Cr4OF11 (C2)

The starting structure is Materials Project mp-754243.

VASP relaxed the atoms and the lattice in PBE+U, with PBE PAW potentials (O, F, Cr_pv), a 520 eV cutoff, Gaussian smearing of 0.05 eV, U = 3.7 eV on Cr d and 5×5×3 k-points along the computed cell's own vectors. r2SCAN was run once at that geometry, with no U, from the same starting spins. Its potential for Cr has the 3p shell in the core. The spins are collinear and spin–orbit coupling is left out, so no moment has an orbital part. An atom's moment is the part within a sphere round it, so the atoms' moments needn't add up to the cell's. In a test, such moments on V to Ni lay typically 0.2 to 0.4 μB from measured ordered moments. In a test, a search of spin orders like the one below ended with antiparallel spins for three in four known antiferromagnets, and with parallel ones for seven in eight ferromagnets.

Computing times, on virtual CPUs of a shared server
Method | k-points | Work | Runs | Total CPU time
PBE+U (VASP) | 5×5×3 | 1 cell of 16 atoms, relaxed | 5 | 2 h
r2SCAN (VASP) | 5×5×3 | 1 cell of 16 atoms, fixed geometry | 1 | 56 min
A total includes any relaxation, mostly from another method's geometry, and further runs for band edges, spin states, other properties or references, whose cells and meshes can differ.

The PBE+U formation energy is against the pure elements, each relaxed by the same method but with no U on Cr. It includes the fitted corrections of Wang et al. (2021) that the Materials Project uses: −0.687 eV for each O, −0.462 eV for each F and −1.999 eV for each Cr. In a test on known compounds, such values lay typically 0.05 eV per atom from measured enthalpies, and over 0.18 in one case of ten. It doesn't show whether the crystal is stable against other compounds.

The crystal is monoclinic (C2). Its 16-atom cell in POSCAR format:
Cr4OF11
1.0
4.6843 -2.5572 -0.0014
4.6843 2.5572 -0.0014
-2.6271 0 8.3695
O F Cr
1 11 4
Direct
0.5009 0.4991 0.5
0.4344 0.5638 0.1933
0.4362 0.5656 0.8067
0.4947 0.0121 0.747
0.5659 0.9328 0.0587
0.5696 0.9323 0.4405
0.9329 0.0634 0.3119
0.9366 0.0671 0.6881
0.0085 0.9915 0
0.9879 0.5053 0.253
0.0677 0.4304 0.5595
0.0672 0.4341 0.9413
0.5046 0.2591 0.6176
0.7409 0.4954 0.3824
0.9994 0.7474 0.1267
0.2526 0.0006 0.8733

Spin moments in μB, in the same order of atoms:
PBE+U: −0.50 0.00 0.00 −0.01 0.00 0.00 0.00 0.00 0.00 −0.01 0.00 0.00 2.75 2.75 2.91 2.91
r2SCAN: −0.44 0.01 0.01 0.01 0.02 0.02 0.02 0.02 0.02 0.01 0.02 0.02 2.67 2.67 2.87 2.87

Property | Method and value
Net spin moment of the 16-atom cell | PBE+U gives 11.00 μB, r2SCAN gives 11.00 μB
Formation energy | PBE+U gives −2.888 eV/atom
Volume | PBE+U gives 12.53 Å³ per atom

In PBE+U the state given has antiparallel spins that don't cancel, and a gap at the computed k-points. Its spins started with sizes of 4 μB on Cr. The crystal was first relaxed from a start with parallel spins, and two other patterns of signs were then tried at that geometry. The first state is the one given. The nearest other had antiparallel spins that don't cancel, with a net moment of 5.00 μB for this cell, and lay within 1 meV per atom of Cr of it, above or below. So small a difference leaves the true order open. The relaxation kept the symmetry of the atoms and their starting spins. Any distortions of under 0.02 Å were then averaged out.